Relaxed structures: InAu2AsS4

Hydrostatic pressure was applied to InAu2AsS4. The atoms and the lattice relaxed at each pressure.

InAu2AsS4 (P1), at 2 GPa, relaxed in PBEsol (our DFT code) (doubtful):
8
Lattice="6.2375 0.1205 0.0309 2.9716 5.1892 0.6696 0.3949 2.7273 5.5465" pbc="T T T"
S 6.537 2.061 0.927
As 4.873 3.43 1.711
S 6.45 4.984 2.404
In 1.915 1.447 2.814
Au 2.13 4.108 3.488
S 4.047 2.702 3.77
S 3.318 5.729 5.122
Au 6.365 2.808 5.439

InAu2AsS4 (P1), at 2 GPa, relaxed in r2SCAN (our DFT code):
8
Lattice="6.2249 0.0918 0.1082 2.9487 5.2735 0.6086 0.4507 2.6402 5.7987" pbc="T T T"
S 6.588 2.001 1.125
As 4.912 3.363 1.829
S 6.401 4.967 2.51
In 1.927 1.387 2.985
Au 2.09 4.111 3.536
S 4.001 2.7 3.876
S 3.329 5.797 5.229
Au 6.507 2.702 5.793

InAu2AsS4 (P1), at 4 GPa, relaxed in PBEsol (our DFT code) (doubtful):
8
Lattice="6.2809 0.1225 0.0381 2.9941 5.1058 0.7431 0.4031 2.7911 5.4134" pbc="T T T"
S 6.545 2.059 0.903
As 4.923 3.461 1.674
S 6.522 4.96 2.433
In 1.938 1.485 2.728
Au 2.174 4.097 3.495
S 4.103 2.694 3.7
S 3.363 5.679 5.12
Au 6.344 2.871 5.301

InAu2AsS4 (P1), at 4 GPa, relaxed in r2SCAN (our DFT code):
8
Lattice="6.3264 0.1035 0.0938 3.006 5.1558 0.7255 0.4454 2.7535 5.5674" pbc="T T T"
S 6.619 2.024 1.039
As 5.013 3.427 1.775
S 6.538 4.953 2.531
In 1.964 1.467 2.829
Au 2.174 4.114 3.521
S 4.097 2.695 3.773
S 3.405 5.725 5.186
Au 6.501 2.811 5.529

InAu2AsS4 (P1), at 6 GPa, relaxed in PBEsol (our DFT code) (doubtful):
8
Lattice="6.2897 0.1194 0.0506 2.996 5.0442 0.7942 0.4157 2.8186 5.3251" pbc="T T T"
S 6.526 2.048 0.898
As 4.941 3.484 1.649
S 6.556 4.923 2.47
In 1.948 1.509 2.657
Au 2.207 4.074 3.521
S 4.135 2.67 3.643
S 3.396 5.629 5.127
Au 6.299 2.893 5.214

InAu2AsS4 (P1), at 6 GPa, relaxed in LDA (VASP):
8
Lattice="6.26 0.1182 0.0556 2.982 5.0106 0.8023 0.4179 2.8126 5.2825" pbc="T T T"
S 6.497 2.037 0.892
As 4.916 3.477 1.636
S 6.534 4.903 2.465
In 1.94 1.51 2.63
Au 2.199 4.045 3.513
S 4.125 2.652 3.626
S 3.386 5.593 5.1
Au 6.258 2.883 5.179

InAu2AsS4 (P1), at 6 GPa, relaxed in r2SCAN (our DFT code):
8
Lattice="6.344 0.1066 0.0886 3.0156 5.0919 0.7806 0.4452 2.7954 5.4495" pbc="T T T"
S 6.598 2.023 1
As 5.032 3.456 1.739
S 6.575 4.931 2.547
In 1.973 1.504 2.743
Au 2.208 4.101 3.528
S 4.136 2.679 3.707
S 3.437 5.675 5.169
Au 6.451 2.849 5.388
